Relaxed structures: Ir3NiB3

The amount of Se in Ir3NiB3 was varied, by putting it in place of one B atom in cells of 28 and 14 atoms. In each cell the atoms and the lattice relaxed.

Ir3NiB3 (R-3), relaxed in PBEsol (our DFT code):
{"group": "R-3", "cell": {"a": 6.232, "c": 13.489}, "sites": [["B", "18f", 0.0076, 0.3737, 0.4311], ["Ir", "18f", 0.0095, 0.303, 0.6004], ["Ni", "6c", 0, 0, 0.1705]]}

Ir3NiB3 (R-3), relaxed in BEEF-vdW (VASP):
{"group": "R-3", "cell": {"a": 6.315, "c": 13.613}, "sites": [["B", "18f", 0.0076, 0.375, 0.43], ["Ir", "18f", 0.0098, 0.3021, 0.5997], ["Ni", "6c", 0, 0, 0.1708]]}

Ir3NiB3 (R-3), relaxed in HSE06 (our DFT code):
{"group": "R-3", "cell": {"a": 6.235, "c": 13.462}, "sites": [["B", "18f", 0.008, 0.3745, 0.4298], ["Ir", "18f", 0.0099, 0.304, 0.6002], ["Ni", "6c", 0, 0, 0.1706]]}

Se substituting for B in Ir3NiB3 (R-3), 8.33% Se, relaxed in r2SCAN (our DFT code):
28
Lattice="3.1163 -5.3873 -0.1 3.1862 5.4273 -0.0818 -0.2412 3.6203 9.4265" pbc="T T T"
Ir 4.346 3.594 0.786
Ir 4.1 -0.235 0.911
Ir 0.866 1.875 0.946
B 5.054 1.586 1.069
B 1.981 0.115 1.28
B 2.315 3.512 1.276
Ni 3.098 1.822 2.256
Ni 3.295 5.363 2.328
B 4.418 0.325 3.049
Ir 5.496 2.315 3.025
B 1.313 1.623 3.194
B 4.005 3.814 3.501
Ir 2.385 -0.148 3.833
Ir 1.92 3.761 3.756
Ir 0.979 1.617 5.264
Se 4.954 2.129 5.361
Ir 3.75 4.206 5.789
B 2.233 0.083 6.012
B 1.693 3.369 5.961
Ir 4.298 -0.039 6.082
Ni 2.893 -1.995 6.998
Ni 2.736 1.856 7.1
B 3.915 3.391 7.952
B 3.625 0.052 8.09
B 0.804 1.92 8.181
Ir 4.746 5.313 8.339
Ir 4.984 1.686 8.453
Ir 1.843 3.758 8.55

Se substituting for B in Ir3NiB3 (R-3), 8.33% Se, relaxed in PBEsol (our DFT code):
28
Lattice="3.1288 -5.3961 -0.0912 3.1796 5.4251 -0.0841 -0.2439 3.6137 9.2201" pbc="T T T"
Ir 4.378 3.607 0.764
Ir 4.087 -0.269 0.9
Ir 0.872 1.89 0.918
B 5.058 1.554 1.05
B 1.982 0.131 1.31
B 2.343 3.526 1.282
Ni 3.126 1.823 2.211
Ni 3.265 5.366 2.277
B 4.428 0.339 3.038
Ir 5.535 2.335 2.953
B 1.325 1.592 3.116
B 3.972 3.774 3.393
Ir 2.37 -0.176 3.737
Ir 1.883 3.739 3.659
Ir 0.962 1.599 5.185
Se 4.928 2.129 5.247
Ir 3.721 4.206 5.654
Ir 4.283 -0.061 5.869
B 2.221 0.062 5.94
B 1.691 3.346 5.892
Ni 2.879 -1.982 6.844
Ni 2.774 1.838 6.95
B 3.95 3.358 7.791
B 3.619 0.035 7.886
B 0.823 1.931 7.94
Ir 4.718 5.311 8.138
Ir 5.026 1.643 8.263
Ir 1.863 3.777 8.334

Se substituting for B in Ir3NiB3 (R-3), 8.33% Se, relaxed in BEEF-vdW (VASP):
28
Lattice="3.1567 -5.4602 -0.0929 3.2128 5.4923 -0.0854 -0.2437 3.6576 9.4039" pbc="T T T"
Ir 4.023 -3.544 0.848
Ir 4.424 3.653 0.781
Ir 4.127 -0.275 0.936
B 5.094 1.579 1.065
B 1.994 0.14 1.304
B 2.367 3.563 1.286
Ni 3.138 1.851 2.242
Ni 3.319 5.428 2.324
Ir 5.561 2.342 3.014
B 4.481 0.342 3.065
B 1.327 1.614 3.181
B 4.027 3.832 3.493
Ir 1.916 3.793 3.725
Ir 2.417 -0.172 3.806
Ir 0.983 1.616 5.267
Se 4.982 2.147 5.356
Ir 3.768 4.259 5.771
Ir 4.329 -0.066 6.036
B 2.251 0.065 6.022
B 1.704 3.393 5.959
Ni 2.921 -2.019 6.992
Ni 2.78 1.87 7.097
B 3.984 3.404 7.946
B 3.653 0.044 8.062
B 0.836 1.955 8.138
Ir 4.769 5.372 8.309
Ir 5.069 1.675 8.436
Ir 1.885 3.829 8.517

Se substituting for B in Ir3NiB3 (R-3), 8.33% Se, relaxed in HSE06 (our DFT code):
28
Lattice="3.1279 -5.4022 -0.0922 3.1814 5.4324 -0.0636 -0.2138 3.6366 9.2278" pbc="T T T"
Ir 4.38 3.602 0.778
Ir 4.104 -0.246 0.919
Ir 0.868 1.881 0.923
B 5.063 1.566 1.068
B 1.977 0.133 1.277
B 2.348 3.528 1.279
Ni 3.118 1.821 2.22
Ni 3.274 5.363 2.283
Ir 5.527 2.312 2.989
B 4.43 0.322 3.096
B 1.32 1.612 3.133
B 3.997 3.788 3.408
Ir 1.926 3.742 3.68
Ir 2.338 -0.154 3.756
Ir 0.973 1.626 5.206
Se 4.953 2.149 5.271
Ir 3.756 4.185 5.694
Ir 4.276 -0.038 5.844
B 2.224 0.079 5.943
B 1.702 3.383 5.868
Ni 2.935 -1.99 6.84
Ni 2.808 1.869 6.954
B 3.975 3.385 7.843
B 3.67 0.066 7.896
B 0.856 1.96 7.972
Ir 4.778 5.336 8.158
Ir 5.048 1.684 8.298
Ir 1.894 3.801 8.351

Se substituting for B in Ir3NiB3 (R-3), 16.7% Se, relaxed in r2SCAN (our DFT code):
14
Lattice="3.1934 1.6898 4.8933 -3.3866 1.8421 4.9825 0.0277 -3.4594 4.9209" pbc="T T T"
Ni -0.049 -0.036 2.731
Ir -2.282 -0.002 5.955
Ir 0.912 -1.674 6.07
B -1.304 -1.839 6.422
B 2.335 -0.126 6.384
Ir 0.954 1.444 6.438
Ir -0.546 -0.534 8.026
B 1.284 -1.904 8.179
B -2.578 0.229 8.604
B 0.596 1.329 8.554
Ir 1.999 -0.181 9.164
Ir -1.318 1.8 9.225
Se -1.056 -1.544 10.179
Ni -0.081 0.085 12.568

Se substituting for B in Ir3NiB3 (R-3), 16.7% Se, relaxed in PBEsol (our DFT code):
14
Lattice="3.2091 1.6982 4.8258 -3.3826 1.8354 4.9058 0.0262 -3.4319 4.8386" pbc="T T T"
Ni -0.051 -0.02 2.699
Ir 0.899 -1.676 5.947
Ir -2.295 0.007 5.86
B -1.302 -1.813 6.338
Ir 0.98 1.446 6.322
B 2.334 -0.157 6.361
Ir -0.51 -0.472 7.871
B 1.27 -1.869 8.056
B -2.554 0.218 8.444
B 0.625 1.413 8.447
Ir 2.009 -0.148 9.003
Ir -1.315 1.805 9.098
Se -1.033 -1.528 9.997
Ni -0.062 0.073 12.388

Se substituting for B in Ir3NiB3 (R-3), 16.7% Se, relaxed in BEEF-vdW (VASP):
14
Lattice="3.2381 1.7089 4.9216 -3.4259 1.852 5.0099 0.0238 -3.4796 4.9457" pbc="T T T"
Ni -0.047 -0.031 2.754
Ir -2.326 -0.006 5.972
Ir 0.908 -1.69 6.084
B -1.324 -1.842 6.456
B 2.356 -0.149 6.454
Ir 0.984 1.453 6.481
Ir -0.546 -0.508 8.048
B 1.287 -1.903 8.209
B 0.606 1.378 8.616
B -2.595 0.219 8.666
Ir 2.022 -0.174 9.196
Ir -1.339 1.824 9.28
Se -1.05 -1.56 10.219
Ni -0.06 0.078 12.652

Se substituting for B in Ir3NiB3 (R-3), 16.7% Se, relaxed in HSE06 (our DFT code):
14
Lattice="3.1779 1.6899 4.8531 -3.3538 1.8504 4.9281 0.0418 -3.4609 4.8717" pbc="T T T"
Ni -0.06 -0.041 2.717
Ir -2.237 0.014 5.889
Ir 0.917 -1.67 6.011
B 2.339 -0.124 6.34
Ir 0.957 1.449 6.34
B -1.286 -1.84 6.367
Ir -0.524 -0.526 7.954
B 1.289 -1.914 8.123
B -2.536 0.241 8.533
B 0.623 1.337 8.46
Ir 2.002 -0.189 9.076
Ir -1.282 1.802 9.132
Se -1.038 -1.519 10.072
Ni -0.061 0.072 12.426
